Relaxed structures: ScHfIr2

In ScHfIr2, a fraction x of the Hf atoms was replaced by Zr. Every composition used one cell of 12 atoms with 3 of these sites, and the atoms and the lattice relaxed.

ScHfIr2 (C2/m), relaxed in r2SCAN:
{"group": "C2/m", "cell": {"a": 6.241, "b": 6.983, "c": 3.118, "beta": 90.05}, "sites": [["Hf", "2b", 0, 0.5, 0], ["Ir", "4f", 0.25, 0.25, 0.5], ["Sc", "2a", 0, 0, 0]]}

ScHfIr2 (C2/m), relaxed in PBEsol:
{"group": "C2/m", "cell": {"a": 6.196, "b": 6.934, "c": 3.102, "beta": 90.03}, "sites": [["Hf", "2b", 0, 0.5, 0], ["Ir", "4f", 0.25, 0.25, 0.5], ["Sc", "2a", 0, 0, 0]]}

ScHfIr2 (C2/m), relaxed in HSE06:
{"group": "C2/m", "cell": {"a": 6.226, "b": 7.002, "c": 3.11, "beta": 90.02}, "sites": [["Hf", "2b", 0, 0.5, 0], ["Ir", "4f", 0.25, 0.25, 0.5], ["Sc", "2a", 0, 0, 0]]}

ScHfIr2 (C2/m), relaxed in HISS:
{"group": "C2/m", "cell": {"a": 6.22, "b": 6.971, "c": 3.108, "beta": 90.05}, "sites": [["Hf", "2b", 0, 0.5, 0], ["Ir", "4f", 0.25, 0.25, 0.5], ["Sc", "2a", 0, 0, 0]]}

Sc3Hf2ZrIr6 (C2/m), relaxed in PBEsol:
{"group": "C2/m", "cell": {"a": 8.781, "b": 6.938, "c": 6.94, "beta": 108.36}, "sites": [["Hf", "4i", 0.1672, 0.5, 0.1666], ["Ir", "4f", 0.25, 0.25, 0.5], ["Ir", "8j", 0.0837, 0.2528, 0.8341], ["Sc", "2d", 0, 0.5, 0.5], ["Sc", "4i", 0.1658, 0, 0.1659], ["Zr", "2c", 0, 0, 0.5]]}

Sc3Hf2ZrIr6 (C2/m), relaxed in HSE06:
{"group": "C2/m", "cell": {"a": 8.807, "b": 7.007, "c": 6.97, "beta": 108.47}, "sites": [["Hf", "4i", 0.1669, 0.5, 0.1667], ["Ir", "4f", 0.25, 0.25, 0.5], ["Ir", "8j", 0.0835, 0.252, 0.8338], ["Sc", "2d", 0, 0.5, 0.5], ["Sc", "4i", 0.1661, 0, 0.1659], ["Zr", "2c", 0, 0, 0.5]]}

Sc3Hf2ZrIr6 (C2/m), relaxed in HISS:
{"group": "C2/m", "cell": {"a": 8.806, "b": 6.983, "c": 6.958, "beta": 108.48}, "sites": [["Hf", "4i", 0.1668, 0.5, 0.1666], ["Ir", "4f", 0.25, 0.25, 0.5], ["Ir", "8j", 0.0835, 0.2518, 0.8338], ["Sc", "2d", 0, 0.5, 0.5], ["Sc", "4i", 0.1662, 0, 0.1658], ["Zr", "2c", 0, 0, 0.5]]}

Sc3HfZr2Ir6 (C2/m), relaxed in PBEsol:
{"group": "C2/m", "cell": {"a": 8.795, "b": 6.942, "c": 6.951, "beta": 108.4}, "sites": [["Hf", "2c", 0, 0, 0.5], ["Ir", "4f", 0.25, 0.25, 0.5], ["Ir", "8j", 0.083, 0.247, 0.8325], ["Sc", "2d", 0, 0.5, 0.5], ["Sc", "4i", 0.1677, 0, 0.1674], ["Zr", "4i", 0.1659, 0.5, 0.1666]]}

Sc3HfZr2Ir6 (C2/m), relaxed in HSE06:
{"group": "C2/m", "cell": {"a": 8.818, "b": 7.01, "c": 6.979, "beta": 108.47}, "sites": [["Hf", "2c", 0, 0, 0.5], ["Ir", "4f", 0.25, 0.25, 0.5], ["Ir", "8j", 0.0831, 0.2478, 0.8329], ["Sc", "2d", 0, 0.5, 0.5], ["Sc", "4i", 0.1673, 0, 0.1674], ["Zr", "4i", 0.1663, 0.5, 0.1666]]}

Sc3HfZr2Ir6 (C2/m), relaxed in HISS:
{"group": "C2/m", "cell": {"a": 8.811, "b": 6.993, "c": 6.965, "beta": 108.44}, "sites": [["Hf", "2c", 0, 0, 0.5], ["Ir", "4f", 0.25, 0.25, 0.5], ["Ir", "8j", 0.0831, 0.248, 0.8329], ["Sc", "2d", 0, 0.5, 0.5], ["Sc", "4i", 0.1672, 0, 0.1675], ["Zr", "4i", 0.1664, 0.5, 0.1666]]}

ScZrIr2 (C2/m), relaxed in r2SCAN:
{"group": "C2/m", "cell": {"a": 6.274, "b": 7.001, "c": 3.137, "beta": 90.05}, "sites": [["Ir", "4f", 0.25, 0.25, 0.5], ["Sc", "2a", 0, 0, 0], ["Zr", "2b", 0, 0.5, 0]]}

ScZrIr2 (C2/m), relaxed in PBEsol:
{"group": "C2/m", "cell": {"a": 6.229, "b": 6.944, "c": 3.114, "beta": 90.03}, "sites": [["Ir", "4f", 0.25, 0.25, 0.5], ["Sc", "2a", 0, 0, 0], ["Zr", "2b", 0, 0.5, 0]]}

ScZrIr2 (C2/m), relaxed in HSE06:
{"group": "C2/m", "cell": {"a": 6.25, "b": 7.013, "c": 3.121, "beta": 90.05}, "sites": [["Ir", "4f", 0.25, 0.25, 0.5], ["Sc", "2a", 0, 0, 0], ["Zr", "2b", 0, 0.5, 0]]}

ScZrIr2 (C2/m), relaxed in HISS:
{"group": "C2/m", "cell": {"a": 6.24, "b": 7.0, "c": 3.118, "beta": 90.03}, "sites": [["Ir", "4f", 0.25, 0.25, 0.5], ["Sc", "2a", 0, 0, 0], ["Zr", "2b", 0, 0.5, 0]]}
